Relaxed structures: Ti4InGeC2

One point defect at a time was put into Ti4InGeC2: Ti vacancy (site 1 of 2); In vacancy. The perfect cell has 32 atoms. Its lattice was held, and the atoms relaxed.

Ti4InGeC2 (P-6m2), relaxed in r2SCAN+rVV10:
{"group": "P-6m2", "cell": {"a": 3.103, "c": 13.478}, "sites": [["C", "2i", "2/3", "1/3", 0.2611], ["Ge", "1d", "1/3", "2/3", 0.5], ["In", "1a", 0, 0, 0], ["Ti", "2g", 0, 0, 0.3466], ["Ti", "2h", "1/3", "2/3", 0.1789]]}

A neutral Ti vacancy (site 1 of 2) in Ti4InGeC2 (P-6m2), 32-atom cell, relaxed in r2SCAN:
{"group": "P3m1", "cell": {"a": 6.221, "c": 13.518}, "sites": [["C", "1b", "1/3", "2/3", 0.2632], ["C", "1b", "1/3", "2/3", 0.7397], ["C", "3d", 0.3342, 0.1671, 0.7389], ["C", "3d", 0.3478, 0.1739, 0.2575], ["Ge", "1c", "2/3", "1/3", 0.4985], ["Ge", "3d", 0.161, 0.322, 0.4977], ["In", "1a", 0, 0, 0.0015], ["In", "3d", 0.0025, 0.5012, 0.0003], ["Ti", "1a", 0, 0, 0.6549], ["Ti", "1c", "2/3", "1/3", 0.1757], ["Ti", "1c", "2/3", "1/3", 0.8214], ["Ti", "3d", 0.0008, 0.5004, 0.654], ["Ti", "3d", 0.1622, 0.3244, 0.1842], ["Ti", "3d", 0.1667, 0.3335, 0.8213], ["Ti", "3d", 0.5016, 0.0031, 0.3459]]}

A neutral Ti vacancy (site 1 of 2) in Ti4InGeC2 (P-6m2), 32-atom cell, relaxed in PBEsol:
{"group": "P3m1", "cell": {"a": 6.168, "c": 13.44}, "sites": [["C", "1c", "2/3", "1/3", 0.2627], ["C", "1c", "2/3", "1/3", 0.7399], ["C", "3d", 0.1603, 0.3207, 0.2579], ["C", "3d", 0.1663, 0.3325, 0.7393], ["Ge", "1a", 0, 0, 0.4984], ["Ge", "3d", 0.0111, 0.5055, 0.4972], ["In", "1b", "1/3", "2/3", 0.0014], ["In", "3d", 0.3355, 0.1678, 0.0005], ["Ti", "1a", 0, 0, 0.1757], ["Ti", "1a", 0, 0, 0.8219], ["Ti", "1b", "1/3", "2/3", 0.6553], ["Ti", "3d", 0.0082, 0.5041, 0.1834], ["Ti", "3d", 0.3306, 0.1653, 0.3454], ["Ti", "3d", 0.3338, 0.1669, 0.6544], ["Ti", "3d", 0.5001, 0.0002, 0.8217]]}

A neutral Ti vacancy (site 1 of 2) in Ti4InGeC2 (P-6m2), 32-atom cell, relaxed in r2SCAN+rVV10:
{"group": "P3m1", "cell": {"a": 6.205, "c": 13.478}, "sites": [["C", "1b", "1/3", "2/3", 0.2631], ["C", "1b", "1/3", "2/3", 0.7397], ["C", "3d", 0.3343, 0.1672, 0.739], ["C", "3d", 0.3474, 0.1737, 0.2576], ["Ge", "1c", "2/3", "1/3", 0.4985], ["Ge", "3d", 0.1603, 0.3206, 0.4975], ["In", "1a", 0, 0, 0.0014], ["In", "3d", 0.0025, 0.5012, 0.0004], ["Ti", "1a", 0, 0, 0.6548], ["Ti", "1c", "2/3", "1/3", 0.1755], ["Ti", "1c", "2/3", "1/3", 0.8219], ["Ti", "3d", 0.0009, 0.5004, 0.6537], ["Ti", "3d", 0.1623, 0.3246, 0.1838], ["Ti", "3d", 0.1668, 0.3335, 0.8217], ["Ti", "3d", 0.5015, 0.003, 0.3461]]}

A neutral In vacancy in Ti4InGeC2 (P-6m2), 32-atom cell, relaxed in r2SCAN:
{"group": "P-6m2", "cell": {"a": 6.221, "c": 13.518}, "sites": [["C", "2h", "1/3", "2/3", 0.2604], ["C", "6n", 0.3331, 0.1666, 0.2597], ["Ge", "1f", "2/3", "1/3", 0.5], ["Ge", "3k", 0.1659, 0.3317, 0.5], ["In", "3j", 0.0002, 0.5001, 0], ["Ti", "2g", 0, 0, 0.3453], ["Ti", "2i", "2/3", "1/3", 0.1785], ["Ti", "6n", 0.1682, 0.3364, 0.1791], ["Ti", "6n", 0.5006, 0.0013, 0.3458]]}

A neutral In vacancy in Ti4InGeC2 (P-6m2), 32-atom cell, relaxed in PBEsol:
{"group": "P-6m2", "cell": {"a": 6.168, "c": 13.44}, "sites": [["C", "2h", "1/3", "2/3", 0.26], ["C", "6n", 0.3329, 0.1664, 0.2594], ["Ge", "1f", "2/3", "1/3", 0.5], ["Ge", "3k", 0.1662, 0.3323, 0.5], ["In", "3j", 0.5003, 0.0006, 0], ["Ti", "2g", 0, 0, 0.3451], ["Ti", "2i", "2/3", "1/3", 0.1779], ["Ti", "6n", 0.1678, 0.3356, 0.1783], ["Ti", "6n", 0.5005, 0.001, 0.3452]]}

A neutral In vacancy in Ti4InGeC2 (P-6m2), 32-atom cell, relaxed in r2SCAN+rVV10:
{"group": "P-6m2", "cell": {"a": 6.205, "c": 13.478}, "sites": [["C", "2g", 0, 0, 0.26], ["C", "6n", 0.5001, 0.0002, 0.2596], ["Ge", "1d", "1/3", "2/3", 0.5], ["Ge", "3k", 0.3347, 0.1673, 0.5], ["In", "3j", 0.1667, 0.3335, 0], ["Ti", "2h", "1/3", "2/3", 0.178], ["Ti", "2i", "2/3", "1/3", 0.3455], ["Ti", "6n", 0.1672, 0.3344, 0.3458], ["Ti", "6n", 0.331, 0.1655, 0.1784]]}
